Hf2WIrO8 (Cmmm)

The starting structure is that of IrO2 (P4_2/mnm), with 1/2 of the Ir replaced by Hf and 1/4 of the Ir replaced by W in one ordered arrangement.

Structure relaxed by r2SCAN in our DFT code. Also run on that structure: the hybrid HSE06 (our DFT code). Relaxed separately: PBEsol (our DFT code).

Computing times, on virtual CPUs of a shared AMD EPYC server
Method | k-points | One run
r2SCAN (our DFT code) | 6×6×4 | 90 s on 1 CPU
r2SCAN (VASP) | 6×6×4 | not given
PBEsol (our DFT code) | 6×6×4 | 61 s on 1 CPU
HLE17 (VASP) | 6×6×4 | not given
r2SCAN+D3(BJ)-ATM (our DFT code) | 6×6×4 | 80 s on 1 CPU
HSE06 (our DFT code) | 4×4×3 | 1.7 min on 2 CPUs
HSE12s (our DFT code) | 4×4×3 | 1.8 min on 2 CPUs
HSE06 (VASP) | 3×3×2 | not given
One run is the wall time to compute the 12-atom cell from scratch, at fixed geometry with those k-points, plus any analysis of its bands, orbitals and charges, which differs between methods. Semilocal runs correct the energies, forces and stresses of HSE06 (our DFT code) and HSE12s (our DFT code) for a coarse k-mesh, and a single run's time leaves them out.

Spin-orbit coupling is left out of the properties listed below, though the crystal holds Ir and W. The HSE06 k-mesh is coarse, which can put its gap about 0.1 eV off. The spins were started parallel, and another order may lie lower.

Band gap (eV): r2SCAN gives 0.24, HSE06 gives 1.33, PBEsol gives 0.00
Formation energy (eV/atom): r2SCAN gives −2.592, PBEsol gives −2.393
Spin moment per atom (μB): r2SCAN gives 0.08, HSE06 gives 0.08, PBEsol gives 0.04
Volume per atom (Å³): r2SCAN gives 11.87, PBEsol gives 11.76
Bulk modulus (GPa): PBEsol gives 241
Harmonic-mean electron mass (m_e): HSE06 gives 0.809

The r2SCAN gap is so narrow that the bands may be crossed or inverted. In VASP, r2SCAN converged to another spin state. The hybrid HSE12s in our DFT code disagrees on the band gap, giving 1.67 eV.

At 0 K, PBEsol finds no imaginary vibration at the zone centre.

The crystal is orthorhombic (Cmmm). Its primitive cell in extended XYZ format, in Å:
12
Lattice="3.3217 -3.3333 0 3.3217 3.3333 0 0 0 6.4298" pbc="T T T"
O 3.322 1.243 4.877
O 5.279 0 0
O 3.322 -1.243 4.877
O 1.365 0 0
O 3.322 1.243 1.553
O 5.351 0 3.215
O 3.322 -1.243 1.553
O 1.292 0 3.215
Hf 0 0 4.777
Hf 0 0 1.652
W 3.322 0 0
Ir 3.322 0 3.215